Relaxed structures: WNbS2Se2

In WNbS2Se2, one Se atom in 8 (next to 3 Nb) was replaced by N or P. All runs used one cell of 24 atoms, in which the atoms and the lattice relaxed.

N substituting for Se (next to 3 Nb) in WNbS2Se2 (P3m1), 1 in 8, relaxed in PBE+D3(BJ) (VASP):
{"group": "P3m1", "cell": {"a": 6.523, "c": 12.399}, "sites": [["N", "1c", "2/3", "1/3", 0.6804], ["Nb", "1a", 0, 0, 0.7579], ["Nb", "3d", 0.5083, 0.0166, 0.7549], ["S", "1a", 0, 0, 0.1152], ["S", "1c", "2/3", "1/3", 0.8973], ["S", "3d", 0.001, 0.5005, 0.1153], ["S", "3d", 0.1677, 0.3354, 0.881], ["Se", "1a", 0, 0, 0.3752], ["Se", "3d", 0.1665, 0.333, 0.6148], ["Se", "3d", 0.5007, 0.0013, 0.3753], ["W", "1c", "2/3", "1/3", 0.2368], ["W", "3d", 0.1667, 0.3334, 0.2378]]}

P substituting for Se (next to 3 Nb) in WNbS2Se2 (P3m1), 1 in 8, relaxed in PBE+D3(BJ) (VASP):
{"group": "P3m1", "cell": {"a": 6.562, "c": 12.268}, "sites": [["Nb", "1a", 0, 0, 0.7591], ["Nb", "3d", 0.5037, 0.0074, 0.758], ["P", "1c", "2/3", "1/3", 0.6254], ["S", "1a", 0, 0, 0.118], ["S", "1c", "2/3", "1/3", 0.8885], ["S", "3d", 0.0007, 0.5004, 0.1177], ["S", "3d", 0.1667, 0.3334, 0.8843], ["Se", "1a", 0, 0, 0.3792], ["Se", "3d", 0.1663, 0.3326, 0.6159], ["Se", "3d", 0.5008, 0.0017, 0.3796], ["W", "1c", "2/3", "1/3", 0.2402], ["W", "3d", 0.1668, 0.3336, 0.2411]]}
